W3VSe4Te4 (P3m1)

This crystal was built from W3MoSe4Te4 (P3m1; itself made from WSe2 by substitution) by replacing Mo by V.

We optimised the atoms and lattice with plane-wave rev-vdW-DF2 in VASP, keeping the symmetry. We then ran rSCAN (GPAW) on the result.

Computing times, on virtual CPUs of a shared server
Method | k-points | One run
rev-vdW-DF2 (VASP) | 11×11×1 | not given
rSCAN (GPAW) | 11×11×1 | 8.9 min on 8 CPUs
HSE06 (VASP) | 6×6×1 | not given
One run is the wall time to compute the 12-atom cell from scratch, at fixed geometry with those k-points, plus any analysis of its bands, orbitals and charges, which differs between methods.

The density of states is a broadened average over interpolated bands, and can be 20% or more from the value at the Fermi level itself. The spins were started parallel, and another order may lie lower.

Property | rev-vdW-DF2 | rSCAN
Formation energy (eV/atom) | −0.329 | n/a
Spin moment per atom (μB) | 0.07 | 0.08
Volume per atom (Å³) | 22.85 | n/a
Density of states within 0.4 eV of E_F (states/eV per atom) | 0.22 | 0.13

It has no band gap in rev-vdW-DF2, and the states at the Fermi level are mainly V d.

data_W3VSe4Te4
_symmetry_space_group_name_H-M 'P3m1'
_symmetry_Int_Tables_number 156
_cell_length_a 3.423
_cell_length_b 3.423
_cell_length_c 27.032
_cell_angle_alpha 90
_cell_angle_beta 90
_cell_angle_gamma 120
loop_
_atom_site_label
_atom_site_fract_x
_atom_site_fract_y
_atom_site_fract_z
Se1 0.3333 0.6667 0.818
Se2 0.3333 0.6667 0.9397
Se3 0.3333 0.6667 0.306
Se4 0.6667 0.3333 0.1916
V1 0.6667 0.3333 0.3614
Te1 0.6667 0.3333 0.558
Te2 0.6667 0.3333 0.6963
Te3 0.6667 0.3333 0.0618
Te4 0.3333 0.6667 0.4298
W1 0.3333 0.6667 0.6272
W2 0.6667 0.3333 0.8789
W3 0.3333 0.6667 0.1313